Computed properties of ZrBi (P4/nmm)

The starting structure is a calculated one from the Alexandria database (agm002033729).

How was it computed?
VASP relaxed the cell in r2SCAN, with PBE PAW potentials (Zr_sv, Bi_d), a 450 eV cutoff, Gaussian smearing of 0.1 eV. That geometry also served for the hybrid HSE06 (VASP). A copy was also relaxed with PBEsol (GPAW) and the machine-learned potential PET-OMAD-S.

Computing times, on virtual CPUs of a shared Intel Xeon server
Method | k-points | One run
r2SCAN (VASP) | 10×10×6 | not given
r2SCAN (GPAW) | 10×10×6 | 1.7 min on 6 CPUs
PBEsol (GPAW) | 10×10×6 | 1.9 min on 2 CPUs
HSE06 (VASP) | 10×10×6 | not given
PET-OMAD-S | n/a | under 1 s on 1 CPU
One run is the wall time to compute the 4-atom cell from scratch, at fixed geometry with those k-points, plus any analysis of its bands, orbitals and charges, which differs between methods. HSE06 (VASP) takes its exact exchange from every second k-point along each axis.

The Fermi velocity is from interpolated bands, which at times puts it 10 to 20% too low. HSE06 tends to make a metal's bands too wide and its moments too large, so a GGA is often nearer to measurement. The density of states is a broadened average over interpolated bands, and can be 20% or more from the value at the Fermi level itself.

What does the calculation predict?
Formation energy (eV/atom): r2SCAN gives −0.431, PBEsol gives −0.429, PET-OMAD-S gives −0.425
Volume per atom (Å³): r2SCAN gives 25.87, PBEsol gives 24.51, PET-OMAD-S gives 24.36
Bulk modulus (GPa): PET-OMAD-S gives 86
Density of states at E_F (states/eV per atom): r2SCAN gives 0.55, HSE06 gives 0.47, PBEsol gives 0.58
Shear modulus (GPa): PET-OMAD-S gives 38
Debye temperature from elasticity (K): PET-OMAD-S gives 222
Highest phonon at Γ (cm⁻¹): PBEsol gives 186, PET-OMAD-S gives 187
Mean Fermi velocity (10⁵ m/s): r2SCAN gives 5.4, HSE06 gives 6.3, PBEsol gives 5.2

It has no band gap in r2SCAN, and the states at the Fermi level are mainly Zr d. It has none in HSE06 either. BLYP in the program VASP has no result, as its relaxation didn't settle in 14 steps.

What is known of its stability?
At 0 K, PBEsol finds no imaginary vibration at the zone centre.

Where are the atoms?
The crystal is tetragonal (P4/nmm). Its primitive cell in POSCAR format:
ZrBi
1.0
4.0017 0 0
0 4.0017 0
0 0 6.4612
Zr Bi
2 2
Direct
0.5 0 0.1542
0 0.5 0.8458
0.5 0 0.6833
0 0.5 0.3167